Relaxed structures: PbS

Biaxial strain was applied to PbS in the (001) plane. Positive strain is tensile. The atoms and the rest of the lattice relaxed, so that the only stress is the imposed one.

PbS (Fm-3m), +1.2% biaxial strain in the (001) plane, relaxed in r2SCAN (VASP):
{"group": "I4/mmm", "cell": {"a": 4.275, "c": 5.957}, "sites": [["Pb", "2a", 0, 0, 0], ["S", "2b", 0, 0, 0.5]]}

PbS (Fm-3m), +1.2% biaxial strain in the (001) plane, relaxed in PBEsol (VASP):
{"group": "I4/mmm", "cell": {"a": 4.224, "c": 5.888}, "sites": [["Pb", "2a", 0, 0, 0], ["S", "2b", 0, 0, 0.5]]}

PbS (Fm-3m), +1.2% biaxial strain in the (001) plane, relaxed in PBE (Quantum ESPRESSO):
{"group": "I4/mmm", "cell": {"a": 4.296, "c": 5.985}, "sites": [["Pb", "2a", 0, 0, 0], ["S", "2b", 0, 0, 0.5]]}

PbS (Fm-3m), +1.2% biaxial strain in the (001) plane, relaxed in LDA (CP2K):
{"group": "I4/mmm", "cell": {"a": 4.155, "c": 5.798}, "sites": [["Pb", "2a", 0, 0, 0], ["S", "2b", 0, 0, 0.5]]}

PbS (Fm-3m), +2.4% biaxial strain in the (001) plane, relaxed in r2SCAN (VASP):
{"group": "I4/mmm", "cell": {"a": 4.326, "c": 5.939}, "sites": [["Pb", "2a", 0, 0, 0], ["S", "2b", 0, 0, 0.5]]}

PbS (Fm-3m), +2.4% biaxial strain in the (001) plane, relaxed in PBEsol (VASP):
{"group": "I4/mmm", "cell": {"a": 4.274, "c": 5.873}, "sites": [["Pb", "2a", 0, 0, 0], ["S", "2b", 0, 0, 0.5]]}

PbS (Fm-3m), +2.4% biaxial strain in the (001) plane, relaxed in PBE (Quantum ESPRESSO):
{"group": "I4/mmm", "cell": {"a": 4.347, "c": 5.966}, "sites": [["Pb", "2a", 0, 0, 0], ["S", "2b", 0, 0, 0.5]]}

PbS (Fm-3m), +2.4% biaxial strain in the (001) plane, relaxed in LDA (CP2K):
{"group": "I4/mmm", "cell": {"a": 4.204, "c": 5.784}, "sites": [["Pb", "2a", 0, 0, 0], ["S", "2b", 0, 0, 0.5]]}

PbS (Fm-3m), +3.6% biaxial strain in the (001) plane, relaxed in r2SCAN (VASP):
{"group": "I4/mmm", "cell": {"a": 4.377, "c": 5.921}, "sites": [["Pb", "2a", 0, 0, 0], ["S", "2b", 0, 0, 0.5]]}

PbS (Fm-3m), +3.6% biaxial strain in the (001) plane, relaxed in PBEsol (VASP):
{"group": "I4/mmm", "cell": {"a": 4.324, "c": 5.858}, "sites": [["Pb", "2a", 0, 0, 0], ["S", "2b", 0, 0, 0.5]]}

PbS (Fm-3m), +3.6% biaxial strain in the (001) plane, relaxed in PBE (Quantum ESPRESSO):
{"group": "I4/mmm", "cell": {"a": 4.398, "c": 5.948}, "sites": [["Pb", "2a", 0, 0, 0], ["S", "2b", 0, 0, 0.5]]}

PbS (Fm-3m), +3.6% biaxial strain in the (001) plane, relaxed in LDA (CP2K):
{"group": "I4/mmm", "cell": {"a": 4.253, "c": 5.771}, "sites": [["Pb", "2a", 0, 0, 0], ["S", "2b", 0, 0, 0.5]]}

PbS (Fm-3m), +3.6% biaxial strain in the (001) plane, other dimensions held, relaxed in r2SCAN (VASP):
{"group": "I4/mmm", "cell": {"a": 4.377, "c": 5.975}, "sites": [["Pb", "2a", 0, 0, 0], ["S", "2b", 0, 0, 0.5]]}

PbS (Fm-3m), +3.6% biaxial strain in the (001) plane, other dimensions held, relaxed in PBEsol (VASP):
{"group": "I4/mmm", "cell": {"a": 4.324, "c": 5.903}, "sites": [["Pb", "2a", 0, 0, 0], ["S", "2b", 0, 0, 0.5]]}

PbS (Fm-3m), +3.6% biaxial strain in the (001) plane, other dimensions held, relaxed in PBE (Quantum ESPRESSO):
{"group": "I4/mmm", "cell": {"a": 4.398, "c": 6.003}, "sites": [["Pb", "2a", 0, 0, 0], ["S", "2b", 0, 0, 0.5]]}

PbS (Fm-3m), +3.6% biaxial strain in the (001) plane, other dimensions held, relaxed in LDA (CP2K):
{"group": "I4/mmm", "cell": {"a": 4.253, "c": 5.806}, "sites": [["Pb", "2a", 0, 0, 0], ["S", "2b", 0, 0, 0.5]]}
